Relaxed structures: SnGe

In SnGe, one Ge atom in 24 was replaced by C, P or As. All runs used one cell of 48 atoms, in which the atoms and the lattice relaxed.

C substituting for Ge in SnGe (P63mc), 1 in 24, relaxed in PBE:
{"group": "R3", "cell": {"a": 15.06, "c": 21.456}, "sites": [["C", "3a", 0, 0, 0.6662], ["Ge", "3a", 0, 0, 0.0031], ["Ge", "3a", 0, 0, 0.3333], ["Ge", "9b", 0, 0.8362, 0.5044], ["Ge", "9b", 0.0007, 0.3325, 0.1659], ["Ge", "9b", 0.0008, 0.8388, 0.8289], ["Ge", "9b", 0.0071, 0.5032, 0.3311], ["Ge", "9b", 0.1646, 0.8309, 0.9995], ["Ge", "9b", 0.1662, 0.6674, 0.8335], ["Ge", "9b", 0.1695, 0.3401, 0.3351], ["Sn", "3a", 0, 0, 0.208], ["Sn", "3a", 0, 0, 0.5583], ["Sn", "3a", 0, 0, 0.8787], ["Sn", "9b", 0.0006, 0.5006, 0.8767], ["Sn", "9b", 0.0007, 0.8564, 0.702], ["Sn", "9b", 0.0008, 0.3319, 0.0409], ["Sn", "9b", 0.0023, 0.5018, 0.5405], ["Sn", "9b", 0.0027, 0.8339, 0.3779], ["Sn", "9b", 0.1647, 0.6702, 0.7088], ["Sn", "9b", 0.1681, 0.8318, 0.5391]]}

P substituting for Ge in SnGe (P63mc), 1 in 24, relaxed in PBE:
{"group": "R3", "cell": {"a": 15.218, "c": 21.525}, "sites": [["Ge", "3a", 0, 0, 0.168], ["Ge", "3a", 0, 0, 0.5006], ["Ge", "9b", 0.0006, 0.4989, 0.4988], ["Ge", "9b", 0.0006, 0.8353, 0.9998], ["Ge", "9b", 0.0008, 0.334, 0.0003], ["Ge", "9b", 0.1654, 0.3338, 0.5004], ["Ge", "9b", 0.1657, 0.667, 0.3353], ["Ge", "9b", 0.1657, 0.8323, 0.1667], ["Ge", "9b", 0.1667, 0.1663, 0.3337], ["P", "3a", 0, 0, 0.8335], ["Sn", "3a", 0, 0, 0.0426], ["Sn", "3a", 0, 0, 0.3747], ["Sn", "3a", 0, 0, 0.709], ["Sn", "9b", 0, 0.5003, 0.7076], ["Sn", "9b", 0.0003, 0.8348, 0.8737], ["Sn", "9b", 0.0004, 0.8334, 0.5425], ["Sn", "9b", 0.0006, 0.3349, 0.875], ["Sn", "9b", 0.0013, 0.5005, 0.0416], ["Sn", "9b", 0.1659, 0.6675, 0.875], ["Sn", "9b", 0.1667, 0.3346, 0.7067]]}

As substituting for Ge in SnGe (P63mc), 1 in 24, relaxed in PBE:
{"group": "R3", "cell": {"a": 15.239, "c": 21.565}, "sites": [["As", "3a", 0, 0, 0.8334], ["Ge", "3a", 0, 0, 0.1673], ["Ge", "3a", 0, 0, 0.5004], ["Ge", "9b", 0.0005, 0.8342, 0.0006], ["Ge", "9b", 0.0006, 0.3337, 0.0006], ["Ge", "9b", 0.0008, 0.499, 0.1667], ["Ge", "9b", 0.1652, 0.6669, 0.3344], ["Ge", "9b", 0.1658, 0.3341, 0.8326], ["Ge", "9b", 0.1661, 0.8328, 0.1668], ["Ge", "9b", 0.1665, 0.1663, 0.3336], ["Sn", "3a", 0, 0, 0.0418], ["Sn", "3a", 0, 0, 0.3747], ["Sn", "3a", 0, 0, 0.7055], ["Sn", "9b", 0.0002, 0.8301, 0.875], ["Sn", "9b", 0.0003, 0.3344, 0.8754], ["Sn", "9b", 0.0011, 0.5004, 0.0413], ["Sn", "9b", 0.1663, 0.6668, 0.8749], ["Sn", "9b", 0.1664, 0.334, 0.7073], ["Sn", "9b", 0.1666, 0.6667, 0.2085], ["Sn", "9b", 0.1666, 0.8329, 0.0413]]}
